Trigonal MgAl2S2Se2 from first principles

The starting structure is that of MgAl2Se4 (R-3m), with half of the Se replaced by S in one ordered arrangement.

The geometry is from PBE+D3(BJ) (VASP, 370 eV cutoff) under symmetry constraints. Single-point runs followed with the hybrid HSE06 (VASP). Values from the machine-learned potential MACE-MPA-0+D3(BJ) follow a separate relaxation.

Computing times, on virtual CPUs of a shared server
Method | k-points | One run
PBE+D3(BJ) (VASP) | 8×8×8 | 49 s on 1 CPU
SCAN (VASP) | 8×8×8 | 4.4 min on 1 CPU
HSE06 (VASP) | 4×4×4 | 4.6 min on 2 CPUs
MACE-MPA-0+D3(BJ) | n/a | under 1 s on 1 CPU
One run is the wall time to compute the 7-atom cell from scratch, at fixed geometry with those k-points, plus any analysis of its bands, orbitals and charges, which differs between methods.

The formation energy's elemental references include the S8 molecule.

Property | PBE+D3(BJ) | HSE06 | MACE-MPA-0+D3(BJ)
Band gap (eV) | 2.32 | 3.36 | n/a
Formation energy (eV/atom) | −1.131 | n/a | −1.162
Volume per atom (Å³) | 22.07 | n/a | 22.18
Mean static permittivity | 8.6 | n/a | n/a
Bulk modulus (GPa) | 39 | n/a | 52

In PBE+D3(BJ) the gap is direct; the valence edge is mainly S p; the conduction edge is mainly Se s and Al s.

At 0 K, PBE+D3(BJ) finds no imaginary vibration at the zone centre.

{"space_group": "R-3m (No. 166, hexagonal axes)", "abc_angstrom": [3.785, 3.785, 37.361], "angles": [90, 90, 120], "sites": [["Mg", "3a", 0, 0, 0], ["Al", "6c", 0, 0, 0.2399], ["S", "6c", 0, 0, 0.2978], ["Se", "6c", 0, 0, 0.1232]]}